Crystal record: YScRuAg (P4mm)

The starting structure is a calculated one from the Alexandria database (agm005193080).

The geometry is from r2SCAN (500 eV cutoff) under symmetry constraints. Values from the hybrid HSE06 follow a separate relaxation.

Computing times, on virtual CPUs of a shared AMD EPYC server
Method | k-points | One run
r2SCAN | 12×12×5 | 45 s on 1 CPU
r2SCAN+SOC | 12×12×5 | 77 s on 1 CPU
HSE06 | 10×10×4 | 50 s on 4 CPUs
PBEsol+DMFT (w2dynamics) | 14×14×6 | not given
One run is the wall time to compute the 4-atom cell from scratch, at fixed geometry with those k-points, plus any analysis of its bands, orbitals and charges, which differs between methods. DMFT's k-points and times are for primitive cells, which can have fewer atoms, and one run covers its bands and all the iterations of its loop.

The plasma energy is the unscreened one, from the bands' slopes on the Fermi surface, which was sampled on a fine grid of its own, and not on the k-mesh. It is not the plasmon's energy, which is shifted by transitions between bands. Among metals that have been measured, Drude fits to optical data mostly come within 10% of such values for simple and noble metals. They are up to about 40% lower for transition metals and their compounds, and lower still for strongly correlated ones. The mean over directions is a root mean square. The resistivity is only the part that phonons cause in a perfect, ordered crystal, by the Boltzmann equation with harmonic phonons and no thermal expansion. In tests, half of 74 compounds measured 1.1 to 2 times r2SCAN's value, or 1.2 to 2.1 times PBEsol's, in part from their defects. A quarter measured more, carbides often several times as much, and a few about a third less than was computed. The mean over directions is the inverse of the mean conductivity, and is near a polycrystal's value. HSE06 tends to make a metal's bands too wide and its moments too large, so a GGA is often nearer to measurement.

Method | Formation energy (eV/atom) | Volume per atom (Å³) | Resistivity from phonons at 300 K (mean over directions), in μΩ cm | Drude plasma energy (mean over directions), in eV
r2SCAN | −0.466 | 19.89 | 14.9 | 4.77
HSE06 | −0.536 | 20.17 | n/a | n/a

It has no band gap in r2SCAN. It has none in HSE06 either. Dynamical mean-field theory (PBEsol+DMFT in w2dynamics; U = 4.7 eV and J = 0.62 eV on Ru d) describes the paramagnet at 600 K. Such results depend on U and J. The paramagnet is a Fermi liquid. It has a mass enhancement of 1.0 and no large unscreened d moment.

At 0 K, r2SCAN finds no imaginary vibration in a supercell of 128 atoms.

{"space_group": "P4mm (No. 99)", "abc_angstrom": [3.339, 3.339, 7.135], "angles": [90, 90, 90], "sites": [["Sc", "1a", 0, 0, 0.4452], ["Y", "1a", 0, 0, 0.9971], ["Ru", "1b", 0.5, 0.5, 0.2425], ["Ag", "1b", 0.5, 0.5, 0.697]]}